LaScZr2P4 (P21/m)

LaScZr2P4 was built from ScZrP2 (R-3m) by making a 2 + 2 superlattice of Sc and La (10-10) planes ({211} on the underlying cubic axes).

VASP relaxed the cell in r2SCAN, with PBE PAW potentials (P, Sc_sv, Zr_sv, La), a 450 eV cutoff, Gaussian smearing of 0.1 eV. That geometry also served for the hybrid HSE06 (VASP). A copy was also relaxed with PBEsol (GPAW) and the machine-learned potential PET-OMat-S.

Computing times, on virtual CPUs of a shared Intel Xeon server
Method | k-points | One run
r2SCAN (VASP) | 8×4×3 | not given
r2SCAN (GPAW) | 8×4×3 | 3.2 h on 8 CPUs
PBEsol (GPAW) | 8×4×3 | 19 min on 8 CPUs
HSE06 (VASP) | 8×4×4 | not given
PET-OMat-S | n/a | under 1 s on 1 CPU
One run is the wall time to compute the 16-atom cell from scratch, at fixed geometry with those k-points, plus any analysis of its bands, orbitals and charges, which differs between methods. HSE06 (VASP) takes its exact exchange from every second k-point along each axis.

The formation energy's elemental references include orthorhombic P. HSE06 tends to make a metal's bands too wide and its moments too large, so a GGA is often nearer to measurement. The density of states is a broadened average over interpolated bands, and can be 20% or more from the value at the Fermi level itself.

data_LaScZr2P4
_symmetry_space_group_name_H-M 'P21/m'
_symmetry_Int_Tables_number 11
_cell_length_a 7.829
_cell_length_b 3.853
_cell_length_c 10.973
_cell_angle_alpha 90
_cell_angle_beta 90.92
_cell_angle_gamma 90
loop_
_atom_site_label
_atom_site_fract_x
_atom_site_fract_y
_atom_site_fract_z
P1 0.8754 0.25 0.1223
P2 0.3541 0.25 0.638
P3 0.3754 0.25 0.1143
P4 0.1029 0.75 0.3744
La1 0.3714 0.25 0.3722
Sc1 0.1227 0.75 0.1202
Zr1 0.627 0.75 0.1212
Zr2 0.8754 0.25 0.367

Property | r2SCAN | HSE06 | PBEsol | PET-OMat-S
Formation energy (eV/atom) | −1.600 | n/a | −1.473 | −1.428
Volume per atom (Å³) | 20.68 | n/a | 19.94 | 20.61
Bulk modulus (GPa) | n/a | n/a | n/a | 103
Density of states within 0.4 eV of E_F (states/eV per atom) | 0.34 | 0.29 | 0.35 | n/a

It has no band gap in r2SCAN. It has none in HSE06 either.

At 0 K, PET-OMat-S finds no imaginary vibration in a supercell of 32 atoms.